Hexagonal AlIn2As3 from first principles

This crystal was built from AlAs (P63/mmc) by replacing 66.7% of the Al by In in an ordered pattern.

Structure relaxed by r2SCAN in our DFT code. Relaxed separately: PBEsol (our DFT code), the machine-learned potential PET-OMAD-S and MS1 (VASP).

Computing times, on virtual CPUs of a shared AMD EPYC server
Method | k-points | One run
r2SCAN (our DFT code) | 5×6×6 | 84 s on 1 CPU
r2SCAN (VASP) | 5×6×6 | not given
PBEsol (our DFT code) | 5×6×6 | 50 s on 1 CPU
MS1 (VASP) | 5×6×6 | not given
rSCAN (VASP) | 5×6×6 | not given
HSE06 (our DFT code) | 5×6×6 | 86 s on 8 CPUs
HISS (our DFT code) | 5×6×6 | 88 s on 8 CPUs
PET-OMAD-S | n/a | under 1 s on 1 CPU
One run is the wall time to compute the 12-atom cell from scratch, at fixed geometry with those k-points, plus any analysis of its bands, orbitals and charges, which differs between methods.

MS1 is a meta-GGA “made simple”, with one fitted parameter. The density of states is a broadened average over interpolated bands, and can be 20% or more from the value at the Fermi level itself.

Property | r2SCAN | PBEsol | PET-OMAD-S | MS1
Formation energy (eV/atom) | −0.112 | −0.043 | −0.048 | −0.036
Volume per atom (Å³) | 21.69 | 21.41 | 21.53 | 21.63
Bulk modulus (GPa) | n/a | 75 | 70 | n/a
Density of states within 0.4 eV of E_F (states/eV per atom) | 0.35 | 0.39 | n/a | 0.38
Shear modulus (GPa) | n/a | n/a | 15 | n/a
Debye temperature from elasticity (K) | n/a | n/a | 191 | n/a

It has no band gap in r2SCAN, and the states at the Fermi level are mainly As p. It has none in HSE06 or HISS either. The tight-binding model GFN1-xTB has no result, as it failed a test of convergence.

At 0 K, r2SCAN finds no imaginary vibration at the zone centre. Its r2SCAN energy of mixing from AlAs and InAs in the P63/mmc structure is +62 meV/atom.

The crystal is hexagonal (P6322). Its primitive cell in extended XYZ format, in Å:
12
Lattice="0 0 -6.5598 5.8616 3.3842 0 5.8616 -3.3842 0" pbc="T T T"
In 0 0 0
In 3.908 0 0
In 0 0 -3.28
In 7.815 0 -3.28
Al 7.815 0 0
Al 3.908 0 -3.28
As 5.862 -1.055 -4.92
As 3.844 2.22 -4.92
As 2.017 -1.165 -4.92
As 2.017 1.165 -1.64
As 5.862 1.055 -1.64
As 3.844 -2.22 -1.64